Relaxed structures: Ga3Al2As3Sb2

Films of Ga3Al2As3Sb2 with (010) faces were cut to different thicknesses. Each has the bulk's composition, and bare surfaces. Indices refer to the conventional cell of the ordered crystal (Cm). The in-plane lattice was held at the bulk's, and all atoms relaxed.

Ga3Al2As3Sb2 (Cm), relaxed in PBEsol:
{"group": "Cm", "cell": {"a": 13.693, "b": 4.143, "c": 10.133, "beta": 119.58}, "sites": [["Al", "2a", 0.1039, 0.5, 0.3997], ["Al", "2a", 0.1847, 0, 0.7804], ["As", "2a", 0.0066, 0, 0.2625], ["As", "2a", 0.0941, 0.5, 0.6372], ["As", "2a", 0.3013, 0.5, 0.4503], ["Ga", "2a", 0.3117, 0.5, 0.2146], ["Ga", "2a", 0.3992, 0, 0.5887], ["Ga", "2a", 0.4991, 0.5, 0.0158], ["Sb", "2a", 0.2024, 0, 0.0532], ["Sb", "2a", 0.3969, 0, 0.8475]]}

Ga3Al2As3Sb2 (Cm), relaxed in r2SCAN+rVV10:
{"group": "Cm", "cell": {"a": 13.676, "b": 4.136, "c": 10.122, "beta": 119.57}, "sites": [["Al", "2a", 0.3154, 0.5, 0.2197], ["Al", "2a", 0.3962, 0, 0.6003], ["As", "2a", 0.1988, 0, 0.5498], ["As", "2a", 0.4059, 0, 0.3629], ["As", "2a", 0.4932, 0.5, 0.7374], ["Ga", "2a", 0.0008, 0, 0.9841], ["Ga", "2a", 0.1007, 0.5, 0.4113], ["Ga", "2a", 0.1882, 0, 0.7852], ["Sb", "2a", 0.1032, 0.5, 0.1525], ["Sb", "2a", 0.2975, 0.5, 0.9468]]}

The (010) surface of Ga3Al2As3Sb2 (Cm), 4.1 Å film, relaxed in HSE06:
20
Lattice="12.4242 -0.0017 0 -2.7738 9.7826 0 0 0 15.0717" pbc="T T F"
Sb 3.051 3.41 6.014
Sb -1.229 9.181 6.002
As 9.799 5.215 6.369
As 4.399 7.341 6.394
As 8.472 1.373 6.474
Al 3.324 1.012 7.116
Ga -0.951 6.817 7.15
Al 10.083 2.997 7.34
Ga 4.652 5.088 7.284
Ga 5.959 8.916 7.412
Ga 1.134 4.026 7.66
Al 2.484 7.889 7.731
Ga 12.251 0.196 7.788
Ga 6.648 1.925 7.921
Al 8.149 5.902 7.956
As 0.873 6.265 8.598
As 4.974 0.325 8.703
As -0.426 2.45 8.677
Sb 6.37 4.289 9.069
Sb 7.876 8.301 9.057

The (010) surface of Ga3Al2As3Sb2 (Cm), 4.1 Å film, relaxed in PBEsol:
20
Lattice="12.3764 0 0 -2.7618 9.7493 0 0 0 15.0717" pbc="T T F"
Sb 3.037 3.393 6.041
Sb -1.198 9.151 6.025
As 9.793 5.197 6.314
As 8.432 1.364 6.438
As 4.371 7.315 6.379
Al 3.316 1.013 7.184
Ga -0.947 6.789 7.172
Al 10.029 2.991 7.337
Ga 4.626 5.081 7.298
Ga 5.923 8.89 7.399
Ga 1.116 4.015 7.673
Al 2.46 7.866 7.735
Ga 12.195 0.206 7.774
Ga 6.622 1.914 7.9
Al 8.124 5.887 7.888
As 0.863 6.239 8.634
As -0.436 2.441 8.693
As 4.986 0.322 8.758
Sb 6.371 4.276 9.047
Sb 7.844 8.268 9.031

The (010) surface of Ga3Al2As3Sb2 (Cm), 4.1 Å film, relaxed in r2SCAN:
20
Lattice="12.4087 -0.0019 0 -2.7705 9.7718 0 0 0 15.0717" pbc="T T F"
Sb 3.051 3.412 6.01
Sb -1.235 9.168 6.002
As 9.785 5.209 6.377
As 4.403 7.333 6.41
As 8.458 1.368 6.493
Al 3.318 1.012 7.113
Ga -0.954 6.807 7.146
Al 10.071 2.993 7.342
Ga 4.647 5.083 7.286
Ga 5.954 8.908 7.422
Ga 1.135 4.023 7.65
Al 2.481 7.88 7.73
Ga 12.236 0.197 7.786
Ga 6.635 1.92 7.926
Al 8.137 5.896 7.959
As 0.869 6.254 8.579
As 4.966 0.324 8.695
As -0.416 2.448 8.662
Sb 6.355 4.281 9.07
Sb 7.87 8.297 9.062

The (010) surface of Ga3Al2As3Sb2 (Cm), 4.1 Å film, relaxed in r2SCAN+rVV10:
20
Lattice="12.3642 -0.0017 0 -2.7604 9.7383 0 0 0 15.0717" pbc="T T F"
Sb 3.038 3.4 6.009
Sb -1.229 9.136 6.003
As 9.754 5.192 6.365
As 4.386 7.308 6.4
As 8.428 1.362 6.48
Al 3.307 1.009 7.121
Ga -0.95 6.784 7.151
Al 10.035 2.983 7.34
Ga 4.629 5.066 7.285
Ga 5.932 8.877 7.417
Ga 1.13 4.009 7.655
Al 2.472 7.853 7.732
Ga 12.191 0.196 7.787
Ga 6.613 1.914 7.92
Al 8.109 5.877 7.95
As 0.865 6.232 8.592
As 4.952 0.323 8.706
As -0.416 2.44 8.672
Sb 6.333 4.266 9.069
Sb 7.84 8.269 9.063

The (010) surface of Ga3Al2As3Sb2 (Cm), 6.2 Å film, relaxed in HSE06:
30
Lattice="12.4242 -0.0017 0 -2.7738 9.7826 0 0 0 17.1435" pbc="T T F"
Sb 2.665 3.469 6.142
Sb -1.384 9.233 6.138
As 8.262 1.495 6.347
As 9.752 5.248 6.333
As 4.012 7.476 6.346
Ga 4.548 5.16 6.85
Al 3.358 1.029 6.89
Ga -0.86 6.767 6.91
Ga 5.883 8.939 6.9
Al 10.147 2.931 6.968
As 5.036 0.408 8.572
Ga 7.133 1.814 8.572
As -0.5 2.372 8.572
Ga 1.53 3.856 8.572
Sb 6.408 4.381 8.572
Al 8.739 5.68 8.572
As 0.881 6.269 8.572
Al 2.907 7.776 8.572
Sb 7.811 8.221 8.572
Ga -2.463 9.781 8.572
Al 10.147 2.931 10.175
Ga -0.86 6.767 10.233
Ga 5.883 8.939 10.244
Al 3.358 1.029 10.254
Ga 4.548 5.16 10.294
As 8.262 1.495 10.796
As 9.752 5.248 10.81
As 4.012 7.476 10.798
Sb 2.665 3.469 11.002
Sb -1.384 9.233 11.006

The (010) surface of Ga3Al2As3Sb2 (Cm), 6.2 Å film, relaxed in PBEsol:
30
Lattice="12.3764 0 0 -2.7618 9.7493 0 0 0 17.1435" pbc="T T F"
Sb 2.64 3.468 6.142
Sb -1.399 9.196 6.137
As 8.213 1.494 6.342
As 9.719 5.237 6.313
As 3.992 7.453 6.335
Al 3.324 1.031 6.922
Ga 4.52 5.15 6.881
Ga -0.86 6.747 6.935
Ga 5.849 8.915 6.93
Al 10.098 2.924 6.994
As 5.031 0.405 8.572
Ga 7.132 1.802 8.572
As -0.482 2.355 8.572
Ga 1.546 3.832 8.572
Sb 6.402 4.373 8.572
Al 8.766 5.648 8.572
As 0.888 6.242 8.572
Al 2.923 7.738 8.572
Sb 7.791 8.186 8.572
Ga -2.421 9.74 8.572
Al 10.098 2.924 10.15
Al 3.324 1.031 10.221
Ga -0.86 6.747 10.208
Ga 5.849 8.915 10.214
Ga 4.52 5.15 10.263
As 8.213 1.494 10.802
As 9.719 5.237 10.831
As 3.992 7.453 10.809
Sb 2.64 3.468 11.002
Sb -1.399 9.196 11.006

The (010) surface of Ga3Al2As3Sb2 (Cm), 6.2 Å film, relaxed in r2SCAN:
30
Lattice="12.4087 -0.0019 0 -2.7705 9.7718 0 0 0 17.1435" pbc="T T F"
Sb 2.658 3.474 6.141
Sb -1.384 9.217 6.136
As 9.75 5.237 6.334
As 8.25 1.491 6.353
As 4.008 7.469 6.35
Al 3.357 1.03 6.881
Ga 4.538 5.161 6.852
Ga -0.857 6.757 6.91
Ga 5.87 8.932 6.903
Al 10.14 2.922 6.965
As 5.025 0.411 8.572
Ga 7.121 1.81 8.572
As -0.495 2.365 8.572
Ga 1.525 3.856 8.572
Sb 6.397 4.378 8.572
Al 8.738 5.67 8.572
As 0.875 6.263 8.572
Al 2.897 7.77 8.572
Sb 7.799 8.212 8.572
Ga -2.457 9.767 8.572
Al 10.14 2.922 10.179
Ga -0.857 6.757 10.234
Ga 5.87 8.932 10.241
Al 3.357 1.03 10.262
Ga 4.538 5.161 10.292
As 8.25 1.491 10.79
As 9.75 5.237 10.809
As 4.008 7.469 10.793
Sb 2.658 3.474 11.002
Sb -1.384 9.217 11.007

The (010) surface of Ga3Al2As3Sb2 (Cm), 6.2 Å film, relaxed in r2SCAN+rVV10:
30
Lattice="12.3642 -0.0017 0 -2.7604 9.7383 0 0 0 17.1435" pbc="T T F"
Sb 2.641 3.467 6.141
Sb -1.385 9.185 6.137
As 9.714 5.22 6.333
As 8.216 1.486 6.353
As 3.989 7.446 6.35
Al 3.345 1.028 6.88
Ga 4.521 5.144 6.855
Ga -0.852 6.733 6.911
Ga 5.851 8.9 6.906
Al 10.108 2.909 6.962
As 5.007 0.411 8.572
Ga 7.098 1.802 8.572
As -0.489 2.355 8.572
Ga 1.524 3.841 8.572
Sb 6.374 4.362 8.572
Al 8.712 5.649 8.572
As 0.874 6.241 8.572
Al 2.889 7.743 8.572
Sb 7.774 8.184 8.572
Ga -2.44 9.733 8.572
Al 10.108 2.909 10.181
Ga -0.852 6.733 10.232
Ga 5.851 8.9 10.238
Al 3.345 1.028 10.263
Ga 4.521 5.144 10.289
As 8.216 1.486 10.79
As 9.714 5.22 10.811
As 3.989 7.446 10.793
Sb 2.641 3.467 11.002
Sb -1.385 9.185 11.006

The (010) surface of Ga3Al2As3Sb2 (Cm), 8.3 Å film, relaxed in HSE06:
40
Lattice="12.4242 -0.0017 0 -2.7738 9.7826 0 0 0 19.2152" pbc="T T F"
Sb 2.671 3.445 6.118
Sb -1.364 9.244 6.106
As 8.244 1.5 6.325
As 9.766 5.276 6.308
As 3.99 7.452 6.323
Ga 4.502 5.153 6.926
Al 3.303 1.038 7.037
Ga -0.91 6.811 7.038
Ga 5.809 8.954 6.953
Al 10.055 2.98 7.075
Ga 0.157 0.088 8.393
Ga 1.419 3.895 8.439
Al 8.615 5.755 8.424
Ga 7.046 1.811 8.468
Al 2.858 7.758 8.494
As -0.601 2.438 8.646
Sb 6.36 4.375 8.6
Sb 7.719 8.264 8.584
As 5.009 0.385 8.661
As 0.821 6.297 8.672
As 8.42 1.405 10.543
Sb 2.894 3.374 10.631
As 9.834 5.275 10.554
As 4.224 7.329 10.57
Sb -1.239 9.267 10.615
Al 10.457 2.866 10.721
Ga -0.553 6.704 10.747
Al 3.79 0.865 10.792
Ga 4.982 4.978 10.822
Ga 6.244 8.786 10.776
Al 2.456 7.872 12.14
Ga 6.689 1.919 12.178
Al 8.128 5.929 12.179
Ga 12.101 0.26 12.289
Ga 0.984 4.064 12.262
As 4.941 0.385 12.907
As 11.589 2.56 12.892
As 0.645 6.392 12.89
Sb 6.235 4.351 13.109
Sb 7.496 8.336 13.098

The (010) surface of Ga3Al2As3Sb2 (Cm), 8.3 Å film, relaxed in PBEsol:
40
Lattice="12.3764 0 0 -2.7618 9.7493 0 0 0 19.2152" pbc="T T F"
Sb 2.645 3.439 6.133
Sb -1.368 9.208 6.118
As 8.197 1.5 6.322
As 9.742 5.26 6.282
As 3.971 7.43 6.316
Ga 4.47 5.142 6.951
Ga 5.777 8.932 6.973
Al 3.27 1.039 7.082
Al 10.006 2.973 7.098
Ga -0.909 6.788 7.061
Ga 0.167 0.087 8.404
Al 8.609 5.733 8.406
Ga 7.024 1.803 8.469
Ga 1.417 3.882 8.455
Al 2.858 7.724 8.496
Sb 6.344 4.362 8.597
Sb 7.697 8.236 8.584
As 5.001 0.379 8.677
As -0.588 2.427 8.654
As 0.821 6.274 8.686
As 8.39 1.399 10.529
As 9.808 5.254 10.538
Sb 2.889 3.361 10.632
As 4.219 7.301 10.562
Sb -1.225 9.237 10.618
Al 10.427 2.849 10.719
Ga -0.545 6.678 10.747
Al 3.801 0.859 10.81
Ga 4.974 4.962 10.812
Ga 6.225 8.757 10.761
Al 8.077 5.914 12.133
Al 2.437 7.848 12.117
Ga 6.66 1.913 12.154
Ga 0.97 4.057 12.243
Ga 12.039 0.267 12.264
As 4.935 0.385 12.933
As 11.54 2.556 12.899
As 0.628 6.374 12.894
Sb 6.201 4.333 13.098
Sb 7.453 8.313 13.082

The (010) surface of Ga3Al2As3Sb2 (Cm), 8.3 Å film, relaxed in r2SCAN:
40
Lattice="12.4087 -0.0019 0 -2.7705 9.7718 0 0 0 19.2152" pbc="T T F"
Sb 2.658 3.452 6.124
Sb -1.368 9.228 6.115
As 8.23 1.497 6.333
As 9.764 5.267 6.312
As 3.985 7.446 6.331
Ga 4.492 5.152 6.922
Ga 5.798 8.948 6.95
Al 3.304 1.038 7.024
Ga -0.904 6.799 7.037
Al 10.05 2.97 7.063
Ga 0.158 0.088 8.405
Al 8.612 5.747 8.424
Ga 7.036 1.807 8.472
Ga 1.415 3.891 8.452
Al 2.852 7.749 8.499
As -0.6 2.434 8.642
Sb 6.35 4.37 8.587
Sb 7.708 8.256 8.574
As 5.002 0.386 8.655
As 0.817 6.289 8.672
As 8.407 1.402 10.543
Sb 2.889 3.371 10.641
As 9.821 5.27 10.56
As 4.219 7.319 10.574
Sb -1.24 9.257 10.628
Al 10.442 2.863 10.716
Ga -0.554 6.694 10.743
Al 3.793 0.862 10.791
Ga 4.977 4.973 10.81
Ga 6.234 8.776 10.764
Ga 6.685 1.912 12.178
Al 8.124 5.923 12.191
Al 2.461 7.857 12.152
Ga 12.082 0.265 12.293
Ga 0.979 4.063 12.265
As 4.945 0.382 12.903
As 11.575 2.559 12.884
As 0.64 6.384 12.882
Sb 6.221 4.342 13.101
Sb 7.477 8.337 13.091

The (010) surface of Ga3Al2As3Sb2 (Cm), 8.3 Å film, relaxed in r2SCAN+rVV10:
40
Lattice="12.3642 -0.0017 0 -2.7604 9.7383 0 0 0 19.2152" pbc="T T F"
Sb 2.64 3.443 6.128
Sb -1.367 9.197 6.118
As 8.195 1.493 6.331
As 9.732 5.249 6.306
As 3.966 7.422 6.331
Ga 4.472 5.135 6.929
Al 3.291 1.036 7.03
Ga -0.899 6.776 7.043
Ga 5.777 8.917 6.954
Al 10.017 2.958 7.063
Ga 0.163 0.089 8.409
Al 8.586 5.727 8.418
Ga 7.012 1.799 8.472
Ga 1.412 3.877 8.456
Al 2.843 7.722 8.5
As -0.596 2.426 8.648
Sb 6.328 4.354 8.589
Sb 7.683 8.229 8.577
As 4.984 0.384 8.662
As 0.815 6.267 8.679
As 8.377 1.397 10.536
Sb 2.881 3.361 10.638
As 9.786 5.253 10.553
As 4.206 7.294 10.568
Sb -1.235 9.224 10.626
Al 10.405 2.852 10.716
Ga -0.55 6.669 10.743
Al 3.784 0.859 10.797
Ga 4.965 4.957 10.807
Ga 6.214 8.745 10.759
Ga 6.663 1.906 12.172
Al 8.093 5.904 12.185
Al 2.454 7.828 12.152
Ga 12.035 0.265 12.287
Ga 0.975 4.049 12.261
As 4.93 0.381 12.909
As 11.529 2.552 12.885
As 0.633 6.363 12.884
Sb 6.195 4.327 13.097
Sb 7.442 8.311 13.087
